Relaxed structures: LiLa2FeO6

The amount of S in LiLa2FeO6 was varied, by putting it in place of one O atom in cells of 20 and 10 atoms. In each cell the atoms and the lattice relaxed.

S substituting for O in LiLa2FeO6 (R-3), 8.33% S, spin-polarized, not the ground state, relaxed in HSE06:
20
Lattice="2.6872 4.827 -0.0916 -5.4791 0.0602 0.0403 -2.7864 -1.7208 9.1686" pbc="T T T"
Li 0.007 0.091 0.093
O 0.076 2.015 0.805
La -2.785 1.653 0.942
O 1.121 4.416 1.03
O -1.451 4.095 1.361
Fe 0.081 3.321 2.121
O -3.962 2.553 2.898
S -1.238 2.014 3.376
La -5.342 -0.29 3.494
O -2.743 -0.39 3.683
Li -2.932 1.389 4.838
O -2.935 3.383 5.595
O -4.545 0.938 5.711
La -0.018 3.162 5.818
O -1.659 0.611 6.144
Fe -5.576 -0.031 6.874
O -4.086 -0.746 7.692
O -6.628 -1.062 8.024
La -2.813 1.59 8.033
O -5.563 1.369 8.083

S substituting for O in LiLa2FeO6 (R-3), 8.33% S, spin-polarized, not the ground state, relaxed in PBEsol:
20
Lattice="2.6676 4.7694 -0.0732 -5.4391 0.0601 0.0581 -2.7957 -1.6508 9.0654" pbc="T T T"
Li 0.019 0.082 0.044
O 0.126 1.962 0.821
La -2.762 1.623 0.943
O 1.196 4.352 1.113
O -1.39 4.05 1.321
Fe 0.113 3.275 2.141
O -3.925 2.458 2.963
La -5.301 -0.258 3.422
S -1.244 2.008 3.367
O -2.708 -0.36 3.645
Li -2.993 1.481 4.733
O -2.927 3.366 5.559
O -4.536 0.97 5.657
La -0.081 3.162 5.797
O -1.701 0.655 6.053
Fe -5.589 0.019 6.801
O -4.103 -0.684 7.678
O -6.647 -1.011 7.951
O -5.598 1.439 8.012
La -2.837 1.609 7.954

S substituting for O in LiLa2FeO6 (R-3), 8.33% S, spin-polarized, not the ground state, relaxed in r2SCAN:
20
Lattice="2.7019 4.8217 -0.0741 -5.4922 0.0511 0.0474 -2.8075 -1.683 9.1383" pbc="T T T"
Li 0.015 0.083 0.057
O 0.103 1.999 0.824
La -2.795 1.627 0.955
O 1.2 4.386 1.106
O -1.394 4.116 1.337
Fe 0.106 3.315 2.149
O -3.973 2.504 2.96
S -1.25 2.037 3.383
La -5.366 -0.266 3.453
O -2.736 -0.366 3.662
Li -2.983 1.446 4.78
O -2.943 3.391 5.604
O -4.552 0.948 5.707
La -0.048 3.184 5.823
O -1.676 0.648 6.105
Fe -5.616 -0.007 6.856
O -4.129 -0.73 7.716
O -6.689 -1.031 8.005
La -2.843 1.609 8.009
O -5.608 1.41 8.069

S substituting for O in LiLa2FeO6 (R-3), 16.7% S, spin-polarized, not the ground state, relaxed in HSE06:
10
Lattice="-2.971 -1.9867 -4.5054 0.1299 3.4397 -4.3949 2.7981 -1.7375 -4.4879" pbc="T T T"
La -0.001 -0.632 -10.196
Li 2.353 1.367 -9.1
O 0.553 -1.325 -7.841
O -1.502 0.194 -7.682
O 1.302 1.325 -7.556
Fe 0.107 0.025 -6.758
O 1.473 -0.459 -5.554
S -1.252 -1.486 -5.461
O -0.44 1.377 -5.541
La 0.141 0.035 -3.439

S substituting for O in LiLa2FeO6 (R-3), 16.7% S, spin-polarized, not the ground state, relaxed in PBEsol:
10
Lattice="-2.9041 -1.877 -4.4526 0.0911 3.4206 -4.3948 2.7619 -1.6874 -4.4328" pbc="T T T"
La -0.005 -0.468 -10.054
Li 2.427 1.447 -8.974
O 0.481 -1.306 -7.79
O -1.483 0.336 -7.657
O 1.222 1.295 -7.534
Fe 0.072 0.073 -6.708
S -1.236 -1.349 -5.455
O 1.461 -0.443 -5.544
O -0.408 1.437 -5.482
La 0.093 0.062 -3.39

S substituting for O in LiLa2FeO6 (R-3), 16.7% S, spin-polarized, not the ground state, relaxed in r2SCAN:
10
Lattice="-2.9269 -1.8833 -4.5086 0.0822 3.4514 -4.452 2.7821 -1.7019 -4.4838" pbc="T T T"
La -0.01 -0.459 -10.174
Li 2.415 1.459 -9.096
O 0.48 -1.297 -7.879
O -1.491 0.342 -7.731
O 1.223 1.301 -7.635
Fe 0.069 0.079 -6.789
O 1.466 -0.438 -5.622
O -0.41 1.455 -5.562
S -1.248 -1.355 -5.521
La 0.09 0.06 -3.426
